Crystal record: Sb2B3P4As (R3m)

Sb2B3P4As was derived from Al2B3P4As (R3m; itself made from BP by substitution) by replacing Al by Sb.

Method
The geometry is from r2SCAN (our DFT code, 500 eV cutoff) under symmetry constraints. Values from PBEsol (our DFT code) and the machine-learned potential PET-MAD-S 1.6 follow a separate relaxation.

Computing times, on virtual CPUs of a shared AMD EPYC server
Method | k-points | One run
r2SCAN (our DFT code) | 10×10×10 | 2.5 min on 1 CPU
PBEsol (our DFT code) | 10×10×10 | 94 s on 1 CPU
r2SCAN+D3(BJ) (our DFT code) | 10×10×10 | 78 s on 1 CPU
TASK (VASP) | 10×10×10 | not given
HSE06 (our DFT code) | 10×10×10 | 70 s on 16 CPUs
PET-MAD-S 1.6 | n/a | under 1 s on 1 CPU
One run is the wall time to compute the 10-atom cell from scratch, at fixed geometry with those k-points, plus any analysis of its bands, orbitals and charges, which differs between methods.

An atom moved by 0.8 Å as the cell relaxed, so its bonds may not be those that it was built with. The cell's proportions changed by 23% as it relaxed. A machine-learned potential finds that this structure, once disturbed, distorts and gains at least 36 meV per atom. The formation energy's elemental references include orthorhombic P. The density of states is a broadened average over interpolated bands, and can be 20% or more from the value at the Fermi level itself.

Structure
The crystal is trigonal (R3m). Its primitive cell in fractional coordinates:
a, b, c = 3.421, 3.421, 18.263 Å; α, β, γ = 95.37°, 95.37°, 60°
B 0.9963 0.9963 0.9889
B 0.6157 0.6157 0.8471
B 0.3811 0.3811 0.1433
Sb 0.217 0.217 0.651
Sb 0.7865 0.7865 0.3594
P 0.9604 0.9604 0.8812
P 0.5794 0.5794 0.7382
P 0.1478 0.1478 0.4433
P 0.7237 0.7237 0.171
As 0.3422 0.3422 0.0266

Properties
Method | Formation energy (eV/atom) | Volume per atom (Å³) | Density of states at E_F (states/eV per atom) | Highest phonon at Γ (cm⁻¹)
r2SCAN | 0.100 | 18.40 | 0.25 | 737
PBEsol | 0.101 | 16.96 | 0.26 | 734
PET-MAD-S 1.6 | 0.088 | 18.26 | n/a | 711

It has no band gap in r2SCAN, and the states at the Fermi level are mainly P p and Sb p. It has none in HSE06 either.

Stability
At 0 K, r2SCAN finds it unstable, with imaginary vibration at the zone centre (down to 27i cm⁻¹). In r2SCAN it is unstable against its elements.